Crystal record: AuScNI (R3m)

AuScNI was derived from AuGaNCl (R3m; itself made from MgO by substitution) by replacing Cl by I, then replacing Ga by Sc.

The geometry is from r2SCAN+D3(BJ) (VASP, 520 eV cutoff) under symmetry constraints. Single-point runs followed with LDA (Quantum ESPRESSO). Values from rev-vdW-DF2 (VASP) follow a separate relaxation.

Computing times, on virtual CPUs of a shared Intel Xeon server
Method | k-points | One run
r2SCAN+D3(BJ) (VASP) | 12×12×12 | not given
rev-vdW-DF2 (VASP) | 12×12×12 | not given
LDA (Quantum ESPRESSO) | 12×12×12 | 2 min on 4 CPUs
r2SCAN+rVV10 (VASP) | 12×12×12 | not given
One run is the wall time to compute the 4-atom cell from scratch, at fixed geometry with those k-points, plus any analysis of its bands, orbitals and charges, which differs between methods.

The cell's proportions changed by 66% as it relaxed. A machine-learned potential finds that this structure, once disturbed, distorts and gains at least 259 meV per atom. Spin-orbit coupling is left out of the properties listed below, though the crystal holds I. The formation energy's elemental references include the I2 molecule. The density of states is a broadened average over interpolated bands, and can be 20% or more from the value at the Fermi level itself.

The crystal is trigonal (R3m). Its primitive cell in POSCAR format:
AuScNI
1.0
-3.6236 0 0
1.8118 -3.1381 0
1.8118 1.046 6.6531
N I Sc Au
1 1 1 1
Direct
0.5329 0.2665 0.7994
0.484 0.742 0.2261
0.9267 0.9633 0.89
0.0563 0.5282 0.5845

Band gap (eV): r2SCAN+D3(BJ) gives 0.17, rev-vdW-DF2 gives 0.00, LDA gives 0.00
Formation energy (eV/atom): r2SCAN+D3(BJ) gives −0.658, rev-vdW-DF2 gives −0.627
Volume per atom (Å³): r2SCAN+D3(BJ) gives 18.91, rev-vdW-DF2 gives 18.97
Density of states at E_F (states/eV per atom): rev-vdW-DF2 gives 0.04, LDA gives 0.04

Local-orbital LDA in the program SIESTA disagrees on the formation energy, giving −0.873 eV/atom.